TaNb2MoC4 (P1)

TaNb2MoC4 was built from TaNb2MoC4 (C2/m; itself made from TiTaC2 by substitution) by rearranging the Nb and Ta atoms into a pattern of space group P1.

Our DFT code relaxed the cell in r2SCAN, with our DFT code's soft PAW datasets, plane waves to 500 eV, Gaussian smearing of 0.1 eV. That geometry also served for the hybrid HSE06 (our DFT code). A copy was also relaxed with PBEsol (our DFT code).

Computing times, on virtual CPUs of a shared AMD EPYC server
Method | k-points | One run
r2SCAN (our DFT code) | 6×6×6 | 3.7 min on 1 CPU
r2SCAN (GPAW) | 6×6×6 | not given
PBEsol (our DFT code) | 6×6×6 | 2.6 min on 1 CPU
r2SCAN+SOC (our DFT code) | 6×6×6 | 5.1 min on 4 CPUs
HSE06 (our DFT code) | 6×6×6 | 3.3 min on 8 CPUs
One run is the wall time to compute the 16-atom cell from scratch, at fixed geometry with those k-points, plus any analysis of its bands, orbitals and charges, which differs between methods.

The formation energy's elemental references include diamond-cubic C. HSE06 tends to make a metal's bands too wide and its moments too large, so a GGA is often nearer to measurement. The density of states is a broadened average over interpolated bands, and can be 20% or more from the value at the Fermi level itself.

The crystal is triclinic (P1). Its primitive cell in extended XYZ format, in Å:
16
Lattice="-5.2053 1.5682 0.0083 0.0029 6.2825 -0.0096 0.9637 -3.1327 -5.3925" pbc="T T T"
C -0.971 -0.008 -2.008
C -0.917 3.142 -2.039
C -3.785 6.272 -0.637
C -3.792 3.155 -0.664
C -0.46 -1.554 -4.711
C -0.444 1.576 -4.714
C -3.319 4.701 -3.37
C -3.27 1.595 -3.428
Nb -2.413 4.762 -1.4
Nb -2.465 1.573 -1.391
Nb -1.851 0.043 -4.014
Nb -5.194 7.835 -0.013
Ta -1.841 3.152 -4.019
Ta -0.006 3.134 -0.033
Mo -4.638 0.099 -2.652
Mo -4.713 2.968 -2.656

Property | Method and value
Formation energy (eV/atom) | r2SCAN gives −0.529, PBEsol gives −0.483
Volume per atom (Å³) | r2SCAN gives 11.03, PBEsol gives 10.80
Bulk modulus (GPa) | PBEsol gives 327
Density of states within 0.4 eV of E_F (states/eV per atom) | r2SCAN gives 0.28, HSE06 gives 0.22, PBEsol gives 0.32

It has no band gap in r2SCAN, and the states at the Fermi level are mainly Nb d and Mo d. It has none in HSE06 either.

At 0 K, PBEsol finds no imaginary vibration at the zone centre.